Relaxed structures: YTaO4

The amount of N in YTaO4 was varied, by putting it in place of one O atom (4-fold site) in cells of 24 and 12 atoms. In each cell the atoms and the lattice relaxed.

N substituting for O (4-fold site) in YTaO4 (P2/c), 6.25% N, spin-polarized, relaxed in r2SCAN (VASP):
24
Lattice="4.4819 0.0035 5.3243 -5.0882 5.4787 0.0159 -5.0878 -5.4782 0.0084" pbc="T T T"
O -6.454 -2.416 0.088
O -6.423 3.065 0.057
O -3.92 -0.431 0.521
O -8.934 -0.457 0.556
Ta -2.683 -1.609 1.261
Y -5.281 1.281 1.347
Y -0.104 1.272 1.333
Ta -2.676 3.794 1.358
O -1.499 -0.434 2.118
O -6.601 -0.459 2.173
N -3.899 -2.414 2.625
O -4.032 3.082 2.617
O -1.728 -3.074 2.739
O -1.635 2.411 2.726
O 0.894 0.409 3.228
O -4.193 0.485 3.199
Y -5.523 -1.254 4.042
Y -0.506 -1.287 3.987
Ta -2.998 1.691 3.988
Ta -3.058 -3.833 4.054
O 3.278 0.445 4.809
O -1.852 0.452 4.806
O 0.758 -3.045 5.224
O 0.741 2.373 5.326

N substituting for O (4-fold site) in YTaO4 (P2/c), 12.5% N, spin-polarized, relaxed in r2SCAN (VASP):
12
Lattice="-5.0746 -0.0001 0.0332 0.6263 -0.0184 -5.3925 -0.0003 -5.4854 -0.0188" pbc="T T T"
O -0.704 -2.467 -5.319
O -3.257 -0.446 -4.843
Ta -2.028 -1.638 -4.098
Y -4.595 -4.223 -4.028
O -0.86 -0.459 -3.228
N -3.288 -2.411 -2.762
O -1.086 -3.091 -2.624
O -3.592 -5.051 -2.12
Ta -2.436 -3.827 -1.316
Y 0.124 -1.278 -1.332
O -1.236 -5.063 -0.531
O -3.734 -3.071 -0.069
